Relaxed structures: C12H8AgN5O3

In C12H8AgN5O3, every O atom was replaced by S, Se or Te. Each began in the structure of C12H8AgN5O3, and the atoms and the lattice relaxed within its symmetry.

C12H8AgN5S3 (C2), relaxed in rVV10 (doubtful: it relaxed to a cell whose proportions differ from the given one's by over 8%):
{"group": "C2", "cell": {"a": 28.511, "b": 5.84, "c": 4.485, "beta": 98.35}, "sites": [["Ag", "2b", 0, 0.3464, 0.5], ["C", "4c", 0.1189, 0.5168, 0.6619], ["C", "4c", 0.1295, 0.1982, 0.3762], ["C", "4c", 0.1607, 0.618, 0.5975], ["C", "4c", 0.1723, 0.2864, 0.3022], ["C", "4c", 0.1882, 0.502, 0.4145], ["C", "4c", 0.1988, 0.1552, 0.1165], ["H", "4c", 0.0965, 0.6033, 0.805], ["H", "4c", 0.1161, 0.0327, 0.2882], ["H", "4c", 0.1721, 0.783, 0.6946], ["H", "4c", 0.221, 0.5728, 0.3565], ["N", "2a", 0, 0.8658, 0], ["N", "4c", 0.1033, 0.3109, 0.5525], ["N", "4c", 0.2196, 0.0443, 0.9638], ["S", "2a", 0, 0.567, 0], ["S", "4c", 0.0395, 0.0075, 0.8218]]}

C12H8AgN5Se3 (C2), unstable to distortion according to a learned potential, relaxed in rVV10:
{"group": "C2", "cell": {"a": 24.705, "b": 6.355, "c": 4.821, "beta": 93.29}, "sites": [["Ag", "2b", 0, 0.4232, 0.5], ["C", "4c", 0.1298, 0.8098, 0.8705], ["C", "4c", 0.1339, 0.4736, 0.6926], ["C", "4c", 0.1711, 0.7642, 0.0756], ["C", "4c", 0.175, 0.4151, 0.8883], ["C", "4c", 0.1888, 0.9232, 0.2687], ["C", "4c", 0.194, 0.5613, 0.0854], ["H", "4c", 0.1116, 0.9663, 0.8559], ["H", "4c", 0.1184, 0.3622, 0.5349], ["H", "4c", 0.192, 0.2577, 0.8822], ["H", "4c", 0.2257, 0.5222, 0.2436], ["N", "2a", 0, 0.9879, 0], ["N", "4c", 0.1115, 0.6671, 0.6841], ["N", "4c", 0.203, 0.056, 0.4233], ["Se", "2a", 0, 0.2936, 0], ["Se", "4c", 0.035, 0.8481, 0.3027]]}
